Trigonal SnHfMoSe6 from first principles

SnHfMoSe6 was built from SnVMoSe6 (P3m1; itself made from SnSe2 by substitution) by replacing V by Nb, then replacing Nb by Hf.

The geometry is from rev-vdW-DF2 (VASP, 450 eV cutoff) under symmetry constraints.

Computing times, on virtual CPUs of a shared server
Method | k-points | One run
rev-vdW-DF2 (VASP) | 10×10×2 | 5 min on 8 CPUs
One run is the wall time to compute the 9-atom cell from scratch, at fixed geometry with those k-points, plus any analysis of its bands, orbitals and charges, which differs between methods.

A machine-learned potential finds that this structure, once disturbed, distorts and gains at least 78 meV per atom. The density of states is a broadened average over interpolated bands, and can be 20% or more from the value at the Fermi level itself.

{"space_group": "P3m1 (No. 156)", "abc_angstrom": [3.664, 3.664, 18.315], "angles": [90, 90, 120], "sites": [["Hf", "1a", 0, 0, 0.6614], ["Se", "1c", 0.6667, 0.3333, 0.2504], ["Se", "1b", 0.3333, 0.6667, 0.0961], ["Se", "1c", 0.6667, 0.3333, 0.5731], ["Se", "1b", 0.3333, 0.6667, 0.4168], ["Se", "1c", 0.6667, 0.3333, 0.9142], ["Se", "1b", 0.3333, 0.6667, 0.7494], ["Mo", "1a", 0, 0, 0.3337], ["Sn", "1a", 0, 0, 0.0049]]}

Property | rev-vdW-DF2
Formation energy (eV/atom) | −0.637
Volume per atom (Å³) | 23.66
Density of states at E_F (states/eV per atom) | 0.25

It has no band gap in rev-vdW-DF2, and the states at the Fermi level are mainly Mo d and Se p.